Computed properties of MoNbSi4 (Amm2)

MoNbSi4 was modelled from TiNbSi4 (Amm2; itself made from TiSi2 by substitution) by replacing Ti by Mo.

We optimised the atoms and lattice with plane-wave PBEsol in VASP, keeping the symmetry. We then ran LAK (VASP) on the result. For comparison we relaxed it with the machine-learned potential PET-MAD-S 1.6.

Computing times, on virtual CPUs of a shared server
Method | k-points | One run
PBEsol (VASP) | 11×11×11 | 4.8 min on 1 CPU
LAK (VASP) | 11×11×11 | 9 min on 2 CPUs
PET-MAD-S 1.6 | n/a | under 1 s on 1 CPU
One run is the wall time to compute the 6-atom cell from scratch, at fixed geometry with those k-points, plus any analysis of its bands, orbitals and charges, which differs between methods.

A machine-learned potential finds that this structure, once disturbed, distorts and gains at least 5 meV per atom. The density of states is a broadened average over interpolated bands, and can be 20% or more from the value at the Fermi level itself.

Method | Formation energy (eV/atom) | Volume per atom (Å³) | Bulk modulus (GPa) | Density of states at E_F (states/eV per atom)
PBEsol | −0.358 | 14.04 | n/a | 0.60
PET-MAD-S 1.6 | −0.301 | 14.14 | 168 | n/a
LAK | n/a | n/a | n/a | 0.53

It has no band gap in PBEsol.

At 0 K, PET-MAD-S 1.6 finds it unstable, with imaginary vibration in a supercell of 24 atoms (down to 167i cm⁻¹).

The crystal is orthorhombic (Amm2). Its primitive cell in POSCAR format:
MoNbSi4
1.0
0 3.2797 0
4.0266 0 0
0 1.6399 -6.3792
Si Mo Nb
4 1 1
Direct
0.4418 0.5 0.1165
0.5674 0 0.8653
0.7563 0.5 0.4874
0.2339 0 0.5322
0.1023 0.5 0.7954
0.8984 0 0.2033